Orthorhombic Rh3CuNi4 from first principles

Rh3CuNi4 was derived from Ir3Ni5 (Cmmm) by replacing Ir by Rh, then replacing 20% of the Ni by Cu in an ordered pattern.

How was it computed?
The geometry is from PBEsol (VASP, 500 eV cutoff) under symmetry constraints. Values from the machine-learned potential SevenNet-l3i5 follow a separate relaxation.

Computing times, on virtual CPUs of a shared Intel Xeon server
Method | k-points | One run
PBEsol (VASP) | 8×8×11 | not given
SevenNet-l3i5 | n/a | under 1 s on 1 CPU
PBEsol+DMFT (w2dynamics) | 12×8×8 | 12 min on 16 CPUs
One run is the wall time to compute the 8-atom cell from scratch, at fixed geometry with those k-points, plus any analysis of its bands, orbitals and charges, which differs between methods. DMFT's k-points and times are for primitive cells, which can have fewer atoms, and one run covers its bands and all the iterations of its loop.

In a related crystal, the spin moment per atom still moved on a denser k-mesh. The density of states is a broadened average over interpolated bands, and can be 20% or more from the value at the Fermi level itself. The spins were started parallel, and another order may lie lower.

Where are the atoms?
The crystal is orthorhombic, Cmmm (No. 65), with a = 7.085 Å, b = 7.301 Å, c = 3.638 Å. Its sites are Cu 2a (0, 0, 0); Ni 4e (1/4, 1/4, 0), 4h (0.246, 0, 1/2); Rh 2b (0, 1/2, 0), 4j (0, 0.250, 1/2).

What does the calculation predict?
Property | PBEsol | SevenNet-l3i5
Formation energy (eV/atom) | 0.059 | 0.052
Spin moment per atom (μB) | 0.18 | n/a
Volume per atom (Å³) | 11.76 | 12.29
Bulk modulus (GPa) | n/a | 210
Density of states within 0.4 eV of E_F (states/eV per atom) | 1.63 | n/a

It has no band gap in PBEsol, and the states at the Fermi level are mainly Ni d and Rh d. Dynamical mean-field theory (PBEsol+DMFT in w2dynamics; U = 8.5 eV and J = 0.93 eV on Ni d; U = 4.5 eV and J = 0.67 eV on Rh d) describes the paramagnet at 600 K. Such results depend on U and J. The paramagnet is a Fermi liquid. It has a mass enhancement of 1.6 and no large unscreened d moment.

What is known of its stability?
At 0 K, SevenNet-l3i5 finds no imaginary vibration in a supercell of 64 atoms. In PBEsol it is unstable against its elements.